Relaxed structures: C10H6Ga2F4N4

A uniaxial stress strained C10H6Ga2F4N4 along [001]. Positive strain is tensile. The atoms and the rest of the lattice relaxed, so that the only stress is the imposed one.

C10H6Ga2F4N4 (C2/m), relaxed in r2SCAN+D3(BJ):
{"group": "C2/m", "cell": {"a": 10.595, "b": 9.319, "c": 6.217, "beta": 97.03}, "sites": [["C", "4i", 0.1813, 0, 0.0333], ["C", "4i", 0.1959, 0.5, 0.3064], ["C", "4i", 0.2478, 0, 0.8508], ["C", "8j", 0.1408, 0.1186, 0.144], ["F", "8j", 0.1032, 0.3057, 0.6694], ["Ga", "4h", 0, 0.1943, 0.5], ["H", "4i", 0.1487, 0.5, 0.4486], ["H", "8j", 0.1513, 0.2317, 0.1133], ["N", "8j", 0.0819, 0.0733, 0.3094]]}

C10H6Ga2F4N4 (C2/m), relaxed in r2SCAN+rVV10:
{"group": "C2/m", "cell": {"a": 10.455, "b": 9.278, "c": 6.231, "beta": 97.12}, "sites": [["C", "4i", 0.1806, 0, 0.0313], ["C", "4i", 0.196, 0.5, 0.3088], ["C", "4i", 0.2471, 0, 0.8484], ["C", "8j", 0.1404, 0.1191, 0.1426], ["F", "8j", 0.1039, 0.3073, 0.6701], ["Ga", "4h", 0, 0.195, 0.5], ["H", "4i", 0.1483, 0.5, 0.451], ["H", "8j", 0.1506, 0.2328, 0.1117], ["N", "8j", 0.0821, 0.0736, 0.3091]]}

C10H6Ga2F4N4 (C2/m), -1.5% uniaxial strain along [001], relaxed in r2SCAN+D3(BJ):
{"group": "C2/m", "cell": {"a": 10.707, "b": 9.345, "c": 6.132, "beta": 97.42}, "sites": [["C", "4i", 0.1831, 0, 0.0338], ["C", "4i", 0.193, 0.5, 0.3063], ["C", "4i", 0.2497, 0.5, 0.1487], ["C", "8j", 0.142, 0.1183, 0.1444], ["F", "8j", 0.1021, 0.3047, 0.6735], ["Ga", "4h", 0, 0.1939, 0.5], ["H", "4i", 0.1457, 0.5, 0.4493], ["H", "8j", 0.1526, 0.231, 0.1136], ["N", "8j", 0.0822, 0.0731, 0.3096]]}

C10H6Ga2F4N4 (C2/m), -1.5% uniaxial strain along [001], relaxed in rVV10:
{"group": "C2/m", "cell": {"a": 10.873, "b": 9.274, "c": 6.138, "beta": 97.77}, "sites": [["C", "4i", 0.1833, 0, 0.0329], ["C", "4i", 0.1928, 0.5, 0.3063], ["C", "4i", 0.2494, 0.5, 0.1488], ["C", "8j", 0.1424, 0.12, 0.1431], ["F", "8j", 0.1029, 0.3108, 0.6776], ["Ga", "4h", 0, 0.1974, 0.5], ["H", "4i", 0.146, 0.5, 0.4499], ["H", "8j", 0.1529, 0.2342, 0.1119], ["N", "8j", 0.0826, 0.0744, 0.3085]]}

C10H6Ga2F4N4 (C2/m), -1.5% uniaxial strain along [001], relaxed in r2SCAN+rVV10:
{"group": "C2/m", "cell": {"a": 10.61, "b": 9.292, "c": 6.131, "beta": 97.61}, "sites": [["C", "4i", 0.1822, 0, 0.0316], ["C", "4i", 0.1932, 0.5, 0.3087], ["C", "4i", 0.2495, 0, 0.8487], ["C", "8j", 0.1414, 0.119, 0.1428], ["F", "8j", 0.1024, 0.3065, 0.6751], ["Ga", "4h", 0, 0.1948, 0.5], ["H", "4i", 0.1457, 0.5, 0.452], ["H", "8j", 0.1516, 0.2324, 0.1116], ["N", "8j", 0.0823, 0.0735, 0.3092]]}

C10H6Ga2F4N4 (C2/m), +1.5% uniaxial strain along [001], relaxed in r2SCAN+D3(BJ):
{"group": "C2/m", "cell": {"a": 10.447, "b": 9.313, "c": 6.319, "beta": 96.54}, "sites": [["C", "4i", 0.1798, 0, 0.0334], ["C", "4i", 0.1983, 0.5, 0.3055], ["C", "4i", 0.2457, 0, 0.8512], ["C", "8j", 0.1398, 0.1187, 0.1441], ["F", "8j", 0.1049, 0.3062, 0.6639], ["Ga", "4h", 0, 0.1944, 0.5], ["H", "4i", 0.1509, 0.5, 0.4466], ["H", "8j", 0.1504, 0.2318, 0.1138], ["N", "8j", 0.0817, 0.0734, 0.3093]]}

C10H6Ga2F4N4 (C2/m), +1.5% uniaxial strain along [001], relaxed in rVV10:
{"group": "C2/m", "cell": {"a": 10.606, "b": 9.242, "c": 6.325, "beta": 96.95}, "sites": [["C", "4i", 0.1801, 0, 0.0325], ["C", "4i", 0.198, 0.5, 0.3054], ["C", "4i", 0.246, 0, 0.8512], ["C", "8j", 0.1402, 0.1204, 0.1428], ["F", "8j", 0.1058, 0.3123, 0.6681], ["Ga", "4h", 0, 0.1979, 0.5], ["H", "4i", 0.1511, 0.5, 0.4469], ["H", "8j", 0.1507, 0.235, 0.1123], ["N", "8j", 0.0821, 0.0747, 0.3083]]}

C10H6Ga2F4N4 (C2/m), +1.5% uniaxial strain along [001], relaxed in r2SCAN+rVV10:
{"group": "C2/m", "cell": {"a": 10.339, "b": 9.26, "c": 6.318, "beta": 96.63}, "sites": [["C", "4i", 0.1792, 0, 0.0312], ["C", "4i", 0.1986, 0.5, 0.3087], ["C", "4i", 0.245, 0, 0.8482], ["C", "8j", 0.1395, 0.1193, 0.1425], ["F", "8j", 0.1051, 0.3081, 0.6656], ["Ga", "4h", 0, 0.1953, 0.5], ["H", "4i", 0.1509, 0.5, 0.4503], ["H", "8j", 0.1497, 0.2332, 0.1119], ["N", "8j", 0.082, 0.0738, 0.309]]}

C10H6Ga2F4N4 (C2/m), +3% uniaxial strain along [001], relaxed in r2SCAN+D3(BJ):
{"group": "C2/m", "cell": {"a": 10.322, "b": 9.308, "c": 6.413, "beta": 96.08}, "sites": [["C", "4i", 0.1789, 0, 0.0343], ["C", "4i", 0.2, 0.5, 0.3035], ["C", "4i", 0.2443, 0, 0.8526], ["C", "8j", 0.1392, 0.1188, 0.1447], ["F", "8j", 0.1066, 0.3067, 0.6587], ["Ga", "4h", 0, 0.1944, 0.5], ["H", "4i", 0.1525, 0.5, 0.4437], ["H", "8j", 0.1498, 0.2319, 0.1148], ["N", "8j", 0.0815, 0.0734, 0.3094]]}

C10H6Ga2F4N4 (C2/m), +3% uniaxial strain along [001], relaxed in rVV10:
{"group": "C2/m", "cell": {"a": 10.483, "b": 9.232, "c": 6.418, "beta": 96.54}, "sites": [["C", "4i", 0.179, 0, 0.0334], ["C", "4i", 0.2002, 0.5, 0.3037], ["C", "4i", 0.2443, 0, 0.8524], ["C", "8j", 0.1394, 0.1205, 0.1434], ["F", "8j", 0.1073, 0.313, 0.663], ["Ga", "4h", 0, 0.1981, 0.5], ["H", "4i", 0.1532, 0.5, 0.4442], ["H", "8j", 0.15, 0.2353, 0.1133], ["N", "8j", 0.0818, 0.0748, 0.3084]]}

C10H6Ga2F4N4 (C2/m), +3% uniaxial strain along [001], relaxed in r2SCAN+rVV10:
{"group": "C2/m", "cell": {"a": 10.216, "b": 9.257, "c": 6.412, "beta": 96.16}, "sites": [["C", "4i", 0.1783, 0, 0.0321], ["C", "4i", 0.2003, 0.5, 0.3068], ["C", "4i", 0.2436, 0, 0.8497], ["C", "8j", 0.1388, 0.1193, 0.1431], ["F", "8j", 0.1068, 0.3084, 0.6603], ["Ga", "4h", 0, 0.1952, 0.5], ["H", "4i", 0.1525, 0.5, 0.4473], ["H", "8j", 0.1492, 0.2333, 0.1129], ["N", "8j", 0.0817, 0.0738, 0.3089]]}

C10H6Ga2F4N4 (C2/m), +3% uniaxial strain along [001], other dimensions held, relaxed in r2SCAN+D3(BJ):
{"group": "C2/m", "cell": {"a": 10.573, "b": 9.34, "c": 6.413, "beta": 97.24}, "sites": [["C", "4i", 0.177, 0, 0.0415], ["C", "4i", 0.2041, 0.5, 0.2922], ["C", "4i", 0.2417, 0, 0.8624], ["C", "8j", 0.1374, 0.1184, 0.1498], ["F", "8j", 0.1076, 0.3056, 0.656], ["Ga", "4h", 0, 0.1939, 0.5], ["H", "4i", 0.1574, 0.5, 0.4306], ["H", "8j", 0.1487, 0.2311, 0.1207], ["N", "8j", 0.0793, 0.0732, 0.311]]}

C10H6Ga2F4N4 (C2/m), +3% uniaxial strain along [001], other dimensions held, relaxed in rVV10:
{"group": "C2/m", "cell": {"a": 10.729, "b": 9.267, "c": 6.419, "beta": 97.58}, "sites": [["C", "4i", 0.1776, 0, 0.0404], ["C", "4i", 0.2032, 0.5, 0.2924], ["C", "4i", 0.2425, 0, 0.8622], ["C", "8j", 0.138, 0.1201, 0.1484], ["F", "8j", 0.1086, 0.3119, 0.6594], ["Ga", "4h", 0, 0.1975, 0.5], ["H", "4i", 0.1569, 0.5, 0.4312], ["H", "8j", 0.1493, 0.2344, 0.1192], ["N", "8j", 0.0797, 0.0745, 0.3098]]}

C10H6Ga2F4N4 (C2/m), +3% uniaxial strain along [001], other dimensions held, relaxed in r2SCAN+rVV10:
{"group": "C2/m", "cell": {"a": 10.466, "b": 9.281, "c": 6.412, "beta": 97.3}, "sites": [["C", "4i", 0.1764, 0, 0.039], ["C", "4i", 0.2046, 0.5, 0.2959], ["C", "4i", 0.2409, 0, 0.8591], ["C", "8j", 0.137, 0.1191, 0.148], ["F", "8j", 0.1081, 0.3077, 0.6572], ["Ga", "4h", 0, 0.1948, 0.5], ["H", "4i", 0.1577, 0.5, 0.4348], ["H", "8j", 0.148, 0.2327, 0.1186], ["N", "8j", 0.0794, 0.0736, 0.3104]]}
